Relaxed structures: In2O3

In In2O3, every In atom was replaced by Al, Sc or La. Each began in the structure of In2O3, and the atoms and the lattice relaxed within its symmetry.

Al2O3 (Ia-3), relaxed in PBE (VASP):
{"group": "Ia-3", "cell": {"a": 8.978}, "sites": [["Al", "8b", 0.25, 0.25, 0.25], ["Al", "24d", 0, 0.25, 0.4624], ["O", "48e", 0.1111, 0.1596, 0.6138]]}

Sc2O3 (Ia-3), relaxed in PBE (VASP):
{"group": "Ia-3", "cell": {"a": 9.914}, "sites": [["O", "48e", 0.1085, 0.1545, 0.6189], ["Sc", "8b", 0.25, 0.25, 0.25], ["Sc", "24d", 0, 0.25, 0.464]]}

La2O3 (Ia-3), relaxed in PBE (VASP):
{"group": "Ia-3", "cell": {"a": 11.401}, "sites": [["La", "8b", 0.25, 0.25, 0.25], ["La", "24d", 0, 0.25, 0.4709], ["O", "48e", 0.1108, 0.1481, 0.6213]]}

Sc2O3 (Ia-3), held on the lattice of In2O3, relaxed in PBE (VASP):
{"group": "Ia-3", "cell": {"a": 10.298}, "sites": [["O", "48e", 0.1126, 0.1539, 0.6165], ["Sc", "8b", 0.25, 0.25, 0.25], ["Sc", "24d", 0, 0.25, 0.4605]]}
